Relaxed structures: Ge3Si5

In Ge3Si5, every Ge atom was replaced by C or Sn. Each began in the structure of Ge3Si5, and the atoms and the lattice relaxed within its symmetry.

C3Si5 (Pm), relaxed in PBE (VASP):
{"group": "Pm", "cell": {"a": 5.761, "b": 3.177, "c": 5.92, "beta": 108.59}, "sites": [["C", "1a", 0.1256, 0, 0.377], ["C", "1b", 0.6403, 0.5, 0.4126], ["C", "1b", 0.7333, 0.5, 0.707], ["Si", "1a", 0.2433, 0, 0.7076], ["Si", "1a", 0.651, 0, 0.8524], ["Si", "1a", 0.7669, 0, 0.2858], ["Si", "1b", 0.0752, 0.5, 0.8722], ["Si", "1b", 0.2645, 0.5, 0.2855]]}

Sn3Si5 (Pm), relaxed in PBE (VASP):
{"group": "Pm", "cell": {"a": 7.241, "b": 4.181, "c": 7.245, "beta": 109.5}, "sites": [["Si", "1a", 0.2303, 0, 0.7433], ["Si", "1a", 0.7699, 0, 0.2572], ["Si", "1a", 0.8867, 0, 0.6115], ["Si", "1b", 0.2297, 0.5, 0.244], ["Si", "1b", 0.8823, 0.5, 0.1431], ["Sn", "1a", 0.3736, 0, 0.1255], ["Sn", "1b", 0.359, 0.5, 0.6196], ["Sn", "1b", 0.7684, 0.5, 0.7558]]}

Sn3Si5 (Pm), held on the lattice of Ge3Si5, relaxed in PBE (VASP):
{"group": "Pm", "cell": {"a": 6.808, "b": 3.939, "c": 6.811, "beta": 109.41}, "sites": [["Si", "1a", 0.2252, 0, 0.7347], ["Si", "1a", 0.7504, 0, 0.2397], ["Si", "1a", 0.878, 0, 0.5936], ["Si", "1b", 0.2316, 0.5, 0.2574], ["Si", "1b", 0.8802, 0.5, 0.152], ["Sn", "1a", 0.3584, 0, 0.1183], ["Sn", "1b", 0.3824, 0.5, 0.6366], ["Sn", "1b", 0.7938, 0.5, 0.7676]]}
